Nb5Se2 (I4/mmm)

The starting structure is a calculated one, made by putting other elements into a structure from the Materials Project or the Crystallography Open Database and relaxing it with the learned potential PET-OMat.

The geometry is from r2SCAN+D3(BJ) (our DFT code, 500 eV cutoff) under symmetry constraints. Single-point runs followed with the hybrid HSE06+D3(BJ) (our DFT code). Values from rVV10 (our DFT code) follow a separate relaxation.

Computing times, on virtual CPUs of a shared AMD EPYC server
Method | k-points | One run
r2SCAN+D3(BJ) (our DFT code) | 11×11×11 | 80 s on 1 CPU
r2SCAN+D3(BJ) (VASP) | 11×11×11 | not given
rVV10 (our DFT code) | 11×11×11 | 54 s on 1 CPU
MS-B86bl (VASP) | 11×11×11 | not given
r2SCAN (our DFT code) | 11×11×11 | 44 s on 1 CPU
HSE06+D3(BJ) (our DFT code) | 10×10×10 | 47 s on 16 CPUs
One run is the wall time to compute the 7-atom cell from scratch, at fixed geometry with those k-points, plus any analysis of its bands, orbitals and charges, which differs between methods.

HSE06+D3(BJ) tends to make a metal's bands too wide and its moments too large, so a GGA is often nearer to measurement. The density of states is a broadened average over interpolated bands, and can be 20% or more from the value at the Fermi level itself. The k-mesh alone can make changes of about 3% in the density of states, so its trend here is hardly resolved.

The crystal is tetragonal (I4/mmm). Its primitive cell in JSON:
{"lattice_angstrom": [[0.0, -3.3535, 0.0], [-3.3535, 0.0, 0.0], [1.6768, -1.6768, -11.5983]], "species": ["Se", "Se", "Nb", "Nb", "Nb", "Nb", "Nb"], "fractional": [[0.3083, 0.6917, 0.3835], [0.6917, 0.3083, 0.6165], [0.0, 0.0, 0.0], [0.1413, 0.8587, 0.7173], [0.8587, 0.1413, 0.2827], [0.4309, 0.5691, 0.1382], [0.5691, 0.4309, 0.8618]]}

At 0 K, rVV10 finds no imaginary vibration at the zone centre.

Method | Formation energy (eV/atom) | Volume per atom (Å³) | Bulk modulus (GPa) | Density of states at E_F (states/eV per atom)
r2SCAN+D3(BJ) | −0.527 | 18.63 | n/a | 0.71
HSE06+D3(BJ) | n/a | n/a | n/a | 0.53
rVV10 | −0.406 | 19.64 | 80 | 0.83

It has no band gap in r2SCAN+D3(BJ), and the states at the Fermi level are mainly Nb d. It has none in HSE06+D3(BJ) either.